Orthorhombic W3SeO12 from first principles

This crystal was built from W3MoO12 (Pmmm; itself made from WO3 by substitution) by replacing Mo by Se.

How was it computed?
We optimised the atoms and lattice with plane-wave PBE in VASP, keeping the symmetry. For comparison we relaxed it with the machine-learned potential MACE-MPA-0.

Computing times, on virtual CPUs of a shared server
Method | k-points | One run
PBE (VASP) | 9×6×3 | 1.8 min on 12 CPUs
MACE-MPA-0 | n/a | under 1 s on 1 CPU
One run is the wall time to compute the 16-atom cell from scratch, at fixed geometry with those k-points, plus any analysis of its bands, orbitals and charges, which differs between methods.

A machine-learned potential finds that this structure, once disturbed, distorts and gains at least 42 meV per atom. The density of states is a broadened average over interpolated bands, and can be 20% or more from the value at the Fermi level itself.

Where are the atoms?
The crystal is orthorhombic (Pmmm). Its primitive cell in extended XYZ format, in Å:
16
Lattice="3.8006 0 0 0 0 -5.3188 0 10.6381 0" pbc="T T T"
O 0 1.364 -1.341
O 0 9.274 -1.341
O 1.9 0 0
O 0 9.274 -3.977
O 0 6.575 -4.045
O 1.9 7.906 -2.659
O 0 6.575 -1.274
O 0 4.063 -1.274
O 1.9 5.319 0
O 0 4.063 -4.045
O 0 1.364 -3.977
O 1.9 2.732 -2.659
Se 0 5.319 0
W 0 0 0
W 0 7.896 -2.659
W 0 2.742 -2.659

What does the calculation predict?
Formation energy (eV/atom): PBE gives −1.576
Volume per atom (Å³): PBE gives 13.44, MACE-MPA-0 gives 13.85
Density of states within 0.4 eV of E_F (states/eV per atom): PBE gives 0.17

It has no band gap in PBE, and the states at the Fermi level are mainly O p.

What is known of its stability?
At 0 K, MACE-MPA-0 finds it unstable, with imaginary vibration at the zone centre (down to 315i cm⁻¹).